Relaxed structures: ZrTi3Si8

In ZrTi3Si8, every Ti atom was replaced by V, Hf, Ta or W. Each began in the structure of ZrTi3Si8, and the atoms and the lattice relaxed within its symmetry.

ZrHf3Si8 (Cm), held on the lattice of ZrTi3Si8, relaxed in PBEsol:
{"group": "Cm", "cell": {"a": 7.121, "b": 7.164, "c": 7.08, "beta": 104.57}, "sites": [["Hf", "2a", 0.3235, 0.5, 0.794], ["Hf", "4b", 0.4264, 0.2501, 0.2054], ["Si", "2a", 0, 0.5, 0.4982], ["Si", "2a", 0.1537, 0, 0.1162], ["Si", "2a", 0.1543, 0.5, 0.116], ["Si", "2a", 0.499, 0.5, 0.4983], ["Si", "4b", 0.0967, 0.25, 0.8867], ["Si", "4b", 0.2499, 0.2505, 0.4995], ["Zr", "2a", 0.3234, 0, 0.7941]]}
